Relaxed structures: Ga5AlAs5Sb

The amount of Ge in Ga5AlAs5Sb was varied, by putting it in place of one As atom (site 1 of 5) in cells of 48 and 12 atoms. In each cell the atoms and the lattice relaxed.

Ge substituting for As (site 1 of 5) in Ga5AlAs5Sb (P3m1), 5% Ge, relaxed in PBEsol:
{"group": "P3m1", "cell": {"a": 8.07, "c": 20.085}, "sites": [["Al", "1a", 0, 0, 0.3305], ["Al", "3d", 0.5, 0.0001, 0.3311], ["As", "1a", 0, 0, 0.4541], ["As", "1c", "2/3", "1/3", 0.2906], ["As", "1c", "2/3", "1/3", 0.6177], ["As", "1c", "2/3", "1/3", 0.966], ["As", "3d", 0.0031, 0.5015, 0.1287], ["As", "3d", 0.1663, 0.3326, 0.9644], ["As", "3d", 0.1665, 0.333, 0.6178], ["As", "3d", 0.1673, 0.3346, 0.2915], ["As", "3d", 0.5002, 0.0003, 0.4545], ["Ga", "1a", 0, 0, 0.0074], ["Ga", "1a", 0, 0, 0.6583], ["Ga", "1c", "2/3", "1/3", 0.1672], ["Ga", "1c", "2/3", "1/3", 0.4949], ["Ga", "1c", "2/3", "1/3", 0.8447], ["Ga", "3d", 0.0019, 0.501, 0.0061], ["Ga", "3d", 0.1634, 0.3268, 0.1685], ["Ga", "3d", 0.1665, 0.333, 0.4947], ["Ga", "3d", 0.1675, 0.3351, 0.8436], ["Ga", "3d", 0.5001, 0.0002, 0.6576], ["Ge", "1a", 0, 0, 0.1274], ["Sb", "1a", 0, 0, 0.7902], ["Sb", "3d", 0.5005, 0.0011, 0.7893]]}

Ge substituting for As (site 1 of 5) in Ga5AlAs5Sb (P3m1), 20% Ge, spin-polarized, relaxed in PBEsol:
12
Lattice="4.0132 0 0 -2.0066 3.4755 0 0 0 20.3357" pbc="T T T"
Ga 0 2.317 0.145
Ge 0 2.317 2.588
Ga 2.007 1.158 3.486
As 2.007 1.158 5.951
Al 0 2.317 6.76
As 0 2.317 9.246
Ga 2.007 1.158 10.06
As 2.007 1.158 12.538
Ga 0 2.317 13.349
Sb 0 2.317 16.002
Ga 2.007 1.158 17.182
As 2.007 1.158 19.585
